Magnetic moments of RbFeAlF6 (Imma)

The starting structure is that of CsMgInF6 (Imma), with Mg replaced by Fe, Cs replaced by Rb, and In replaced by Al.

Method
VASP relaxed the atoms and the lattice in PBE+U, with PBE PAW potentials (F, Al, Fe_pv, Rb_sv), a 520 eV cutoff, Gaussian smearing of 0.05 eV, U = 5.3 eV on Fe d and 4×4×4 k-points along the computed cell's own vectors. r2SCAN was run once at that geometry, with no U, from the same starting spins. The spins are collinear and spin–orbit coupling is left out, so no moment has an orbital part. An atom's moment is the part within a sphere round it, so the atoms' moments needn't add up to the cell's. In a test, such moments on V to Ni lay typically 0.2 to 0.4 μB from measured ordered moments. In a test, a search of spin orders like the one below ended with antiparallel spins for three in four known antiferromagnets, and with parallel ones for seven in eight ferromagnets.

Computing times, on virtual CPUs of a shared Intel Xeon server
Method | k-points | Work | Runs | Total CPU time
PBE+U (VASP) | 4×4×4 | 1 cell of 18 atoms, relaxed | 5 | 2.7 h
r2SCAN (VASP) | 4×4×4 | 1 cell of 18 atoms, fixed geometry | 1 | 55 min
A total includes any relaxation, mostly from another method's geometry, and further runs for band edges, spin states, other properties or references, whose cells and meshes can differ.

The PBE+U formation energy is against the pure elements, each relaxed by the same method but with no U on Fe. It includes the fitted corrections of Wang et al. (2021) that the Materials Project uses: −0.462 eV for each F and −2.256 eV for each Fe. In a test on known compounds, such values lay typically 0.05 eV per atom from measured enthalpies, and over 0.18 in one case of ten. It doesn't show whether the crystal is stable against other compounds.

Structure
The crystal is orthorhombic (Imma). Its 18-atom cell in POSCAR format:
RbFeAlF6
1.0
-3.6279 3.6146 5.1311
3.6279 -3.6146 5.1311
3.6279 3.6146 -5.1311
F Al Fe Rb
12 2 2 2
Direct
0.5967 0.3011 0.651
0.8499 0.6989 0.7956
0.4033 0.0543 0.7044
0.1501 0.9457 0.849
0.4033 0.6989 0.349
0.1501 0.3011 0.2044
0.5967 0.9457 0.2956
0.8499 0.0543 0.151
0.7833 0.0333 0.75
0.2167 0.9667 0.25
0.5896 0.3396 0.25
0.4104 0.6604 0.75
0.5 0 0.5
0 0 0
0.5 0 0
0.5 0.5 0.5
0.8836 0.6336 0.25
0.1164 0.3664 0.75

Spin moments in μB, in the same order of atoms:
PBE+U: −0.02 −0.02 0.02 0.02 −0.02 −0.02 0.02 0.02 0.00 0.00 0.00 0.00 0.00 0.00 3.79 −3.79 0.00 0.00
r2SCAN: −0.02 −0.02 0.02 0.02 −0.02 −0.02 0.02 0.02 0.00 0.00 0.00 0.00 0.00 0.00 3.70 −3.70 0.00 0.00

Results
Property | Method and value
Net spin moment of the 18-atom cell | PBE+U gives 0.00 μB, r2SCAN gives 0.00 μB
Formation energy | PBE+U gives −3.328 eV/atom
Volume | PBE+U gives 14.95 Å³ per atom

In PBE+U the state given has antiparallel spins that cancel, and a gap at the computed k-points. Its spins started with sizes of 5 μB on Fe. The crystal was first relaxed from a start with parallel spins, and one other pattern of signs was then tried at that geometry. That lay 6 meV per atom of Fe below the first state, so it was relaxed in its turn and is the one given. The first had parallel spins, with a net moment of 8.00 μB for this cell. So small a difference leaves the true order open. The relaxation kept the symmetry of the atoms and their starting spins. Any distortions of under 0.02 Å were then averaged out.